Relaxed structures: Mg6Ga5Al

Films of Mg6Ga5Al with (001) faces were cut to different thicknesses. Each has the bulk's composition, and bare surfaces. Indices refer to the conventional cell of the ordered crystal (Immm). On the tetragonal axes of the simpler crystal in which Al and Ga aren't told apart, (001) is of the type {110}. The in-plane lattice was held at the bulk's, and all atoms relaxed.

The (001) surface of Mg6Ga5Al (Immm), 6.4 Å film, relaxed in r2SCAN:
12
Lattice="4.2469 0 0 0 8.1599 0 0 0 17.4673" pbc="T T F"
Mg 0 2.126 6.518
Ga 2.123 4.08 6.51
Mg 0 6.034 6.518
Ga 2.123 0 7.021
Al 0 0 8.734
Mg 2.123 2.25 8.734
Ga 0 4.08 8.734
Mg 2.123 5.91 8.734
Ga 2.123 0 10.446
Mg 0 2.126 10.949
Mg 0 6.034 10.949
Ga 2.123 4.08 10.958

The (001) surface of Mg6Ga5Al (Immm), 6.4 Å film, relaxed in PBEsol:
12
Lattice="4.2496 0 0 0 8.1591 0 0 0 17.4673" pbc="T T F"
Mg 0 2.103 6.5
Ga 2.125 4.08 6.53
Mg 0 6.056 6.5
Ga 2.125 0 7.001
Al 0 0 8.734
Mg 2.125 2.237 8.734
Ga 0 4.08 8.734
Mg 2.125 5.922 8.734
Ga 2.125 0 10.466
Ga 2.125 4.08 10.937
Mg 0 2.103 10.968
Mg 0 6.056 10.968

The (001) surface of Mg6Ga5Al (Immm), 12.8 Å film, relaxed in r2SCAN:
24
Lattice="4.2469 0 0 0 8.1599 0 0 0 23.8612" pbc="T T F"
Mg 0 1.926 6.391
Mg 0 6.234 6.391
Ga 2.123 4.08 6.51
Ga 2.123 0 6.83
Ga 0 4.08 8.394
Al 0 0 8.729
Mg 2.123 2.177 8.69
Mg 2.123 5.982 8.69
Ga 2.123 0 10.731
Mg 0 2.179 10.827
Mg 0 5.981 10.827
Ga 2.123 4.08 11.066
Ga 0 0 12.795
Mg 2.123 1.901 13.034
Mg 2.123 6.259 13.034
Ga 0 4.08 13.13
Al 2.123 4.08 15.133
Mg 0 1.902 15.171
Mg 0 6.257 15.171
Ga 2.123 0 15.468
Ga 0 4.08 17.031
Ga 0 0 17.351
Mg 2.123 2.154 17.47
Mg 2.123 6.006 17.47

The (001) surface of Mg6Ga5Al (Immm), 12.8 Å film, relaxed in PBEsol:
24
Lattice="4.2496 0 0 0 8.1591 0 0 0 23.8612" pbc="T T F"
Mg 0 1.955 6.383
Mg 0 6.204 6.383
Ga 2.125 4.08 6.534
Ga 2.125 0 6.828
Ga 0 4.08 8.454
Al 0 0 8.732
Mg 2.125 2.165 8.695
Mg 2.125 5.994 8.695
Ga 2.125 0 10.74
Mg 0 2.158 10.832
Mg 0 6.001 10.832
Ga 2.125 4.08 11.03
Ga 0 0 12.831
Mg 2.125 1.921 13.029
Mg 2.125 6.238 13.029
Ga 0 4.08 13.121
Al 2.125 4.08 15.129
Mg 0 1.914 15.167
Mg 0 6.245 15.167
Ga 2.125 0 15.407
Ga 0 4.08 17.033
Ga 0 0 17.327
Mg 2.125 2.124 17.478
Mg 2.125 6.035 17.478

The (001) surface of Mg6Ga5Al (Immm), 19.2 Å film, relaxed in r2SCAN:
36
Lattice="4.2469 0 0 0 8.1599 0 0 0 30.2551" pbc="T T F"
Mg 0 1.905 6.424
Mg 0 6.255 6.424
Ga 2.123 4.08 6.516
Ga 2.123 0 6.883
Ga 0 4.08 8.37
Mg 2.123 2.194 8.709
Mg 2.123 5.966 8.709
Al 0 0 8.778
Ga 2.123 0 10.712
Mg 0 2.16 10.847
Mg 0 6 10.847
Ga 2.123 4.08 11.042
Ga 0 0 12.85
Mg 2.123 1.956 12.992
Mg 2.123 6.204 12.992
Ga 0 4.08 13.169
Ga 2.123 0 15.128
Mg 0 1.912 15.128
Al 2.123 4.08 15.128
Mg 0 6.248 15.128
Ga 0 4.08 17.086
Mg 2.123 1.956 17.263
Mg 2.123 6.204 17.263
Ga 0 0 17.406
Ga 2.123 4.08 19.213
Mg 0 2.16 19.408
Mg 0 6 19.408
Ga 2.123 0 19.543
Al 0 0 21.477
Mg 2.123 2.194 21.546
Mg 2.123 5.966 21.546
Ga 0 4.08 21.885
Ga 2.123 0 23.372
Ga 2.123 4.08 23.739
Mg 0 1.905 23.831
Mg 0 6.255 23.831

The (001) surface of Mg6Ga5Al (Immm), 19.2 Å film, relaxed in PBEsol:
36
Lattice="4.2496 0 0 0 8.1591 0 0 0 30.2551" pbc="T T F"
Mg 0 1.941 6.422
Mg 0 6.218 6.422
Ga 2.125 4.08 6.556
Ga 2.125 0 6.876
Ga 0 4.08 8.456
Mg 2.125 2.172 8.718
Mg 2.125 5.987 8.718
Al 0 0 8.776
Ga 2.125 0 10.73
Mg 0 2.146 10.851
Mg 0 6.013 10.851
Ga 2.125 4.08 11.006
Ga 0 0 12.86
Mg 2.125 1.972 12.991
Mg 2.125 6.187 12.991
Ga 0 4.08 13.164
Ga 2.125 0 15.128
Mg 0 1.917 15.128
Al 2.125 4.08 15.128
Mg 0 6.242 15.128
Ga 0 4.08 17.091
Mg 2.125 1.972 17.264
Mg 2.125 6.187 17.264
Ga 0 0 17.395
Ga 2.125 4.08 19.249
Mg 0 2.146 19.404
Mg 0 6.013 19.404
Ga 2.125 0 19.525
Al 0 0 21.479
Mg 2.125 2.172 21.537
Mg 2.125 5.987 21.537
Ga 0 4.08 21.799
Ga 2.125 0 23.379
Ga 2.125 4.08 23.699
Mg 0 1.941 23.833
Mg 0 6.218 23.833
